Relaxed structures: Mn2ZnAl

Films of Mn2ZnAl with (110) faces were cut to different thicknesses. Each has the bulk's composition, and bare surfaces. The in-plane lattice was held at the bulk's, and all atoms relaxed.

Mn2ZnAl (P4/mmm), spin-polarized, relaxed in PBEsol (GPAW):
{"group": "P4/mmm", "cell": {"a": 2.711, "c": 6.947}, "sites": [["Al", "1d", 0.5, 0.5, 0.5], ["Mn", "2g", 0, 0, 0.25], ["Zn", "1c", 0.5, 0.5, 0]]}

The (110) surface of Mn2ZnAl (P4/mmm), 5.7 Å film, spin-polarized, relaxed in PBEsol (GPAW):
12
Lattice="6.9516 0 0 0 3.8321 0 0 0 16.8271" pbc="T T F"
Al 3.476 0 6.378
Zn 0 0 6.531
Mn 1.753 1.916 6.549
Mn 5.199 1.916 6.549
Mn 1.783 0 8.414
Mn 5.169 0 8.414
Zn 0 1.916 8.414
Al 3.476 1.916 8.414
Zn 0 0 10.296
Mn 1.753 1.916 10.278
Mn 5.199 1.916 10.278
Al 3.476 0 10.449
